Crystal record: Mg4Pb2Se5S (C2/m)

This crystal was built from Mg2PbS3 (P-3m1) by replacing 83.3% of the S by Se in an ordered pattern.

Method
We optimised the atoms and lattice with plane-wave HSE06 in our DFT code, keeping the symmetry. For comparison we relaxed it with r2SCAN (our DFT code) and the hybrid PBE0+SOC (our DFT code).

Computing times, on virtual CPUs of a shared AMD EPYC server
Method | k-points | One run
HSE06 (our DFT code) | 4×4×4 | 61 s on 4 CPUs
r2SCAN (our DFT code) | 7×7×7 | 1.9 min on 2 CPUs
PBE0+SOC (our DFT code) | 4×4×4 | 6.4 min on 16 CPUs
One run is the wall time to compute the 12-atom cell from scratch, at fixed geometry with those k-points, plus any analysis of its bands, orbitals and charges, which differs between methods. Semilocal runs correct the energies, forces and stresses of HSE06 (our DFT code) and PBE0+SOC (our DFT code) for a coarse k-mesh, and a single run's time leaves them out.

The formation energy's elemental references include the S8 molecule. PBE0 is a global hybrid on PBE. PBE0 typically makes a semiconductor's gap 0.5 eV too wide. The HSE06 k-mesh is coarse, which can put its gap about 0.05 eV off.

Structure
The crystal is monoclinic, C2/m (No. 12), with a = 21.113 Å, b = 3.980 Å, c = 6.895 Å, β = 109.0°. Its sites are Mg 4i (0.0743, 0, 0.734), 4i (0.5759, 0, 0.251); Se 2a (0, 0, 0), 4i (0.1502, 0, 0.485), 4i (0.3494, 0, 0.018); S 2d (0, 1/2, 1/2); Pb 4i (0.2489, 0, 0.246). Pb has 6 Se at 3.02 to 3.06 Å.

Stability
At 0 K, HSE06 finds no imaginary vibration at the zone centre. Its HSE06 energy of mixing from Mg2PbS3 and Mg2PbSe3 in the P-3m1 structure is +3 meV/atom.

Properties
Band gap (eV): HSE06 gives 1.60, r2SCAN gives 1.44, PBE0+SOC gives 1.86
Formation energy (eV/atom): HSE06 gives −1.110, r2SCAN gives −1.181
Volume per atom (Å³): HSE06 gives 22.82, r2SCAN gives 22.91, PBE0+SOC gives 22.80
Harmonic-mean hole mass (m_e): r2SCAN gives 0.37

In HSE06 the gap is indirect. Local-orbital PBEsol in the program CP2K disagrees on the band gap, giving 0.87 eV. PBEsol in our DFT code disagrees on the band gap, giving 0.97 eV.